Relaxed structures: Pb5S4Te

Films of Pb5S4Te were cut with (001), (010) or (100) faces. Each has the bulk's composition, and bare surfaces. Indices refer to the conventional cell of the ordered crystal (Immm). On the cubic axes of the simpler crystal in which S and Te aren't told apart, (001) is of the type {110}, (010) is of the type {100} and (100) is of the type {110}. The in-plane lattice was held at the bulk's, and all atoms relaxed.

The (001) surface of Pb5S4Te (Immm), 10.6 Å film, relaxed in r2SCAN:
10
Lattice="4.2946 0 0 0 6.1291 0 0 0 21.7217" pbc="T T F"
S 2.147 0 6.531
Pb 2.147 3.065 6.682
Pb 0 0 8.327
S 0 3.065 8.498
Te 2.147 0 10.861
Pb 2.147 3.065 10.861
S 0 3.065 13.224
Pb 0 0 13.395
Pb 2.147 3.065 15.039
S 2.147 0 15.191

The (001) surface of Pb5S4Te (Immm), 10.6 Å film, relaxed in PBEsol:
10
Lattice="4.2414 0 0 0 6.0502 0 0 0 21.7217" pbc="T T F"
S 2.121 0 6.58
Pb 2.121 3.025 6.756
Pb 0 0 8.384
S 0 3.025 8.579
Te 2.121 0 10.861
Pb 2.121 3.025 10.861
S 0 3.025 13.143
Pb 0 0 13.338
Pb 2.121 3.025 14.965
S 2.121 0 15.142

The (010) surface of Pb5S4Te (Immm), 12.1 Å film, relaxed in r2SCAN:
40
Lattice="4.2946 0 0 0 21.5146 0 0 0 22.0751" pbc="T T F"
Te 0 0 5.698
Pb 2.147 2.381 6.185
Pb 2.147 19.134 6.185
S 0 4.488 6.556
Pb 2.147 6.535 6.626
Pb 2.147 14.98 6.626
S 0 17.027 6.556
Pb 2.147 10.757 6.873
S 0 8.661 6.977
S 0 12.854 6.977
Pb 0 0 8.82
S 2.147 2.086 8.861
S 2.147 19.428 8.861
Pb 0 4.177 9.237
Pb 0 17.338 9.237
S 2.147 6.264 9.31
S 2.147 15.251 9.31
Pb 0 8.334 9.643
Pb 0 13.18 9.643
Te 2.147 10.757 9.894
Te 0 0 12.181
Pb 2.147 2.423 12.432
Pb 2.147 19.092 12.432
S 0 4.494 12.765
Pb 2.147 6.581 12.838
Pb 2.147 14.934 12.838
S 0 17.021 12.765
S 0 8.671 13.214
S 0 12.844 13.214
Pb 2.147 10.757 13.255
S 2.147 2.097 15.098
S 2.147 19.418 15.098
Pb 0 0 15.202
Pb 0 4.222 15.449
Pb 0 17.292 15.449
S 2.147 6.269 15.519
S 2.147 15.245 15.519
Pb 0 8.376 15.89
Pb 0 13.138 15.89
Te 2.147 10.757 16.377

The (010) surface of Pb5S4Te (Immm), 12.1 Å film, relaxed in PBEsol:
40
Lattice="4.2414 0 0 0 21.237 0 0 0 22.0751" pbc="T T F"
Te 0 0 5.829
Pb 2.121 2.349 6.379
Pb 2.121 18.888 6.379
S 0 4.421 6.631
S 0 16.816 6.631
Pb 2.121 6.449 6.74
Pb 2.121 14.788 6.74
Pb 2.121 10.618 6.864
S 0 8.546 6.974
S 0 12.691 6.974
Pb 0 0 8.947
S 2.121 2.062 9.077
S 2.121 19.175 9.077
Pb 0 4.143 9.35
S 2.121 6.196 9.449
S 2.121 15.041 9.449
Pb 0 17.094 9.35
Pb 0 8.252 9.671
Pb 0 12.985 9.671
Te 2.121 10.618 9.878
Te 0 0 12.197
Pb 2.121 2.366 12.404
Pb 2.121 18.871 12.404
S 0 4.422 12.626
S 0 16.815 12.626
Pb 2.121 6.476 12.725
Pb 2.121 14.761 12.725
S 0 8.557 12.998
S 0 12.68 12.998
Pb 2.121 10.618 13.128
S 2.121 2.073 15.101
S 2.121 19.164 15.101
Pb 0 0 15.211
Pb 0 4.169 15.335
Pb 0 17.068 15.335
S 2.121 6.198 15.444
S 2.121 15.039 15.444
Pb 0 8.269 15.696
Pb 0 12.968 15.696
Te 2.121 10.618 16.246

The (100) surface of Pb5S4Te (Immm), 8.5 Å film, relaxed in r2SCAN:
40
Lattice="21.5146 0 0 0 6.1291 0 0 0 19.3621" pbc="T T F"
Te 10.757 0 6.169
Pb 2.343 3.065 6.389
Pb 19.172 3.065 6.389
Pb 6.429 3.065 6.518
Pb 15.085 3.065 6.518
S 6.343 0 6.646
S 15.172 0 6.646
Pb 10.757 3.065 6.636
S 2.166 0 6.675
S 19.349 0 6.675
S 4.314 3.065 8.245
S 17.2 3.065 8.245
Pb 8.473 0 8.292
Pb 13.041 0 8.292
Te 0 3.065 8.278
S 8.514 3.065 8.271
S 13.001 3.065 8.271
Pb 0 0 8.395
Pb 4.24 0 8.432
Pb 17.274 0 8.432
Pb 6.517 3.065 10.93
Pb 14.998 3.065 10.93
Pb 10.757 3.065 10.967
S 2.243 0 11.092
S 6.443 0 11.117
Te 10.757 0 11.084
S 15.071 0 11.117
S 19.271 0 11.092
Pb 2.284 3.065 11.07
Pb 19.23 3.065 11.07
Pb 0 0 12.726
S 4.414 3.065 12.716
S 8.591 3.065 12.688
S 12.923 3.065 12.688
S 17.1 3.065 12.716
Pb 4.328 0 12.845
Pb 17.187 0 12.845
Pb 8.414 0 12.973
Pb 13.1 0 12.973
Te 0 3.065 13.193

The (100) surface of Pb5S4Te (Immm), 8.5 Å film, relaxed in PBEsol:
40
Lattice="21.237 0 0 0 6.0502 0 0 0 19.3621" pbc="T T F"
Te 10.618 0 6.136
Pb 2.28 3.025 6.523
Pb 18.957 3.025 6.523
S 6.23 0 6.646
S 15.007 0 6.646
Pb 6.296 3.025 6.609
Pb 14.941 3.025 6.609
S 2.113 0 6.709
S 19.124 0 6.709
Pb 10.618 3.025 6.78
Pb 8.347 0 8.289
Pb 12.89 0 8.289
Pb 0 0 8.441
S 4.233 3.025 8.39
S 8.358 3.025 8.367
S 12.879 3.025 8.367
S 17.004 3.025 8.39
Pb 4.177 0 8.481
Pb 17.06 0 8.481
Te 0 3.025 8.459
Te 10.618 0 10.903
Pb 6.441 3.025 10.881
Pb 10.618 3.025 10.921
Pb 14.796 3.025 10.881
S 2.261 0 10.995
S 6.386 0 10.972
S 14.851 0 10.972
S 18.976 0 10.995
Pb 2.272 3.025 11.073
Pb 18.965 3.025 11.073
Pb 0 0 12.582
S 4.388 3.025 12.716
S 8.506 3.025 12.653
S 12.731 3.025 12.653
S 16.849 3.025 12.716
Pb 4.322 0 12.753
Pb 8.338 0 12.839
Pb 12.899 0 12.839
Pb 16.915 0 12.753
Te 0 3.025 13.226
